Relaxed structures: CuAlO2

Biaxial strain was applied to CuAlO2 in the (10-10) plane. Positive strain is tensile. The atoms and the rest of the lattice relaxed, so that the only stress is the imposed one.

CuAlO2 (R-3m), +0.5% biaxial strain in the (10-10) plane, relaxed in r2SCAN (VASP):
{"group": "C2/m", "cell": {"a": 4.911, "b": 2.857, "c": 5.917, "beta": 106.08}, "sites": [["Al", "2d", 0, 0.5, 0.5], ["Cu", "2a", 0, 0, 0], ["O", "4i", 0.1099, 0, 0.3299]]}

CuAlO2 (R-3m), +0.5% biaxial strain in the (10-10) plane, relaxed in PBEsol (Quantum ESPRESSO):
{"group": "C2/m", "cell": {"a": 4.922, "b": 2.864, "c": 5.904, "beta": 106.16}, "sites": [["Al", "2d", 0, 0.5, 0.5], ["Cu", "2a", 0, 0, 0], ["O", "4i", 0.1094, 0, 0.3286]]}

CuAlO2 (R-3m), +1% biaxial strain in the (10-10) plane, relaxed in r2SCAN (VASP):
{"group": "C2/m", "cell": {"a": 4.899, "b": 2.871, "c": 5.944, "beta": 105.98}, "sites": [["Al", "2d", 0, 0.5, 0.5], ["Cu", "2a", 0, 0, 0], ["O", "4i", 0.1098, 0, 0.3299]]}

CuAlO2 (R-3m), +1% biaxial strain in the (10-10) plane, relaxed in PBEsol (Quantum ESPRESSO):
{"group": "C2/m", "cell": {"a": 4.909, "b": 2.879, "c": 5.931, "beta": 106.06}, "sites": [["Al", "2d", 0, 0.5, 0.5], ["Cu", "2a", 0, 0, 0], ["O", "4i", 0.1092, 0, 0.3286]]}

CuAlO2 (R-3m), +1.5% biaxial strain in the (10-10) plane, relaxed in r2SCAN (VASP):
{"group": "C2/m", "cell": {"a": 4.886, "b": 2.886, "c": 5.971, "beta": 105.89}, "sites": [["Al", "2d", 0, 0.5, 0.5], ["Cu", "2a", 0, 0, 0], ["O", "4i", 0.1098, 0, 0.33]]}

CuAlO2 (R-3m), +1.5% biaxial strain in the (10-10) plane, relaxed in PBEsol (Quantum ESPRESSO):
{"group": "C2/m", "cell": {"a": 4.895, "b": 2.893, "c": 5.957, "beta": 105.97}, "sites": [["Al", "2d", 0, 0.5, 0.5], ["Cu", "2a", 0, 0, 0], ["O", "4i", 0.1091, 0, 0.3286]]}

CuAlO2 (R-3m), +1.5% biaxial strain in the (10-10) plane, other dimensions held, relaxed in r2SCAN (VASP):
{"group": "C2/m", "cell": {"a": 4.924, "b": 2.886, "c": 5.972, "beta": 105.95}, "sites": [["Al", "2d", 0, 0.5, 0.5], ["Cu", "2a", 0, 0, 0], ["O", "4i", 0.1102, 0, 0.3303]]}

CuAlO2 (R-3m), +1.5% biaxial strain in the (10-10) plane, other dimensions held, relaxed in PBEsol (Quantum ESPRESSO):
{"group": "C2/m", "cell": {"a": 4.937, "b": 2.893, "c": 5.959, "beta": 106.03}, "sites": [["Al", "2d", 0, 0.5, 0.5], ["Cu", "2a", 0, 0, 0], ["O", "4i", 0.1096, 0, 0.3289]]}
